Relaxed structures: WMoTe4

Biaxial strain was applied to WMoTe4 in the (0001) plane. Positive strain is tensile. The atoms and the rest of the lattice relaxed, so that the only stress is the imposed one.

WMoTe4 (P-3m1), -1.6% biaxial strain in the (0001) plane, relaxed in rev-vdW-DF2 (VASP):
{"group": "P-3m1", "cell": {"a": 3.478, "c": 28.408}, "sites": [["Mo", "2d", "1/3", "2/3", 0.6248], ["Te", "2d", "1/3", "2/3", 0.3106], ["Te", "2d", "1/3", "2/3", 0.4399], ["Te", "2d", "1/3", "2/3", 0.8098], ["Te", "2d", "1/3", "2/3", 0.9398], ["W", "2d", "1/3", "2/3", 0.1252]]}

WMoTe4 (P-3m1), -0.8% biaxial strain in the (0001) plane, relaxed in rev-vdW-DF2 (VASP):
{"group": "P-3m1", "cell": {"a": 3.507, "c": 28.287}, "sites": [["Mo", "2d", "1/3", "2/3", 0.6248], ["Te", "2d", "1/3", "2/3", 0.3107], ["Te", "2d", "1/3", "2/3", 0.4398], ["Te", "2d", "1/3", "2/3", 0.8099], ["Te", "2d", "1/3", "2/3", 0.9396], ["W", "2d", "1/3", "2/3", 0.1252]]}

WMoTe4 (P-3m1), +0.8% biaxial strain in the (0001) plane, relaxed in rev-vdW-DF2 (VASP):
{"group": "P-3m1", "cell": {"a": 3.563, "c": 28.061}, "sites": [["Mo", "2d", "1/3", "2/3", 0.6248], ["Te", "2d", "1/3", "2/3", 0.3109], ["Te", "2d", "1/3", "2/3", 0.4396], ["Te", "2d", "1/3", "2/3", 0.8102], ["Te", "2d", "1/3", "2/3", 0.9393], ["W", "2d", "1/3", "2/3", 0.1252]]}

WMoTe4 (P-3m1), +1.6% biaxial strain in the (0001) plane, relaxed in rev-vdW-DF2 (VASP):
{"group": "P-3m1", "cell": {"a": 3.591, "c": 27.947}, "sites": [["Mo", "2d", "1/3", "2/3", 0.6248], ["Te", "2d", "1/3", "2/3", 0.311], ["Te", "2d", "1/3", "2/3", 0.4395], ["Te", "2d", "1/3", "2/3", 0.8103], ["Te", "2d", "1/3", "2/3", 0.9392], ["W", "2d", "1/3", "2/3", 0.1252]]}

WMoTe4 (P-3m1), +1.6% biaxial strain in the (0001) plane, other dimensions held, relaxed in rev-vdW-DF2 (VASP):
{"group": "P-3m1", "cell": {"a": 3.591, "c": 28.176}, "sites": [["Mo", "2d", "1/3", "2/3", 0.6247], ["Te", "2d", "1/3", "2/3", 0.3115], ["Te", "2d", "1/3", "2/3", 0.439], ["Te", "2d", "1/3", "2/3", 0.8107], ["Te", "2d", "1/3", "2/3", 0.9386], ["W", "2d", "1/3", "2/3", 0.1253]]}
